Crystal record: PbCd5S6 (R3)

PbCd5S6 was modelled from PbCd5Se6 (R3; itself made from CdSe by substitution) by replacing Se by S.

HSE06: hybrid DFT (our DFT code), gave the structure
r2SCAN: meta-GGA DFT (our DFT code), relaxed for itself
SevenNet-0: machine-learned potential, relaxed for itself

Computing times, on virtual CPUs of a shared AMD EPYC server
Method | k-points | One run
HSE06 (our DFT code) | 2×2×2 | 47 s on 1 CPU
r2SCAN (our DFT code) | 4×4×4 | 64 s on 1 CPU
mBJ (VASP) | 4×4×4 | not given
M05-2X (VASP) | 2×2×2 | not given
SevenNet-0 | n/a | under 1 s on 1 CPU
One run is the wall time to compute the 12-atom cell from scratch, at fixed geometry with those k-points, plus any analysis of its bands, orbitals and charges, which differs between methods. Semilocal runs correct the energies, forces and stresses of HSE06 (our DFT code) for a coarse k-mesh, and a single run's time leaves them out.

Spin-orbit coupling is left out of the properties listed below, though the crystal holds Pb. The formation energy's elemental references include the S8 molecule. The HSE06 k-mesh is coarse, which can put its gap about 0.05 eV off.

The crystal is trigonal (R3). Its primitive cell in extended XYZ format, in Å:
12
Lattice="3.7109 2.1425 6.766 -3.7109 2.1425 6.766 0 -4.2849 6.766" pbc="T T T"
S -2.355 -0.256 12.671
S 0 0 2.708
S 1.4 -1.912 12.671
S 0 0 9.355
S 0.956 2.168 12.671
S 0 0 16.063
Cd -2.459 -0.061 10.135
Cd 1.282 -2.099 10.135
Cd 0 0 13.514
Cd 1.177 2.16 10.135
Cd 0 0 0.134
Pb 0 0 6.56

Cd has 4 S at 2.51 to 2.62 Å; Pb has 4 S at 2.79 to 2.83 Å.

Property | Method and value
Band gap (eV) | HSE06 gives 1.81, r2SCAN gives 1.36
Formation energy (eV/atom) | HSE06 gives −0.700, r2SCAN gives −0.750, SevenNet-0 gives −0.593
Volume per atom (Å³) | HSE06 gives 26.90, r2SCAN gives 26.74, SevenNet-0 gives 27.65
Bulk modulus (GPa) | SevenNet-0 gives 47
Harmonic-mean electron mass (m_e) | r2SCAN gives 0.269
Harmonic-mean hole mass (m_e) | r2SCAN gives 1.42

In HSE06 the gap is indirect. M05-2X typically makes a semiconductor's gap 2.1 eV too wide. The hybrid M05-2X in the program VASP disagrees on the band gap, giving 3.82 eV. mBJ in the program VASP disagrees on the harmonic-mean hole mass, giving 1.89 m_e.

At 0 K, HSE06 finds no imaginary vibration at the zone centre.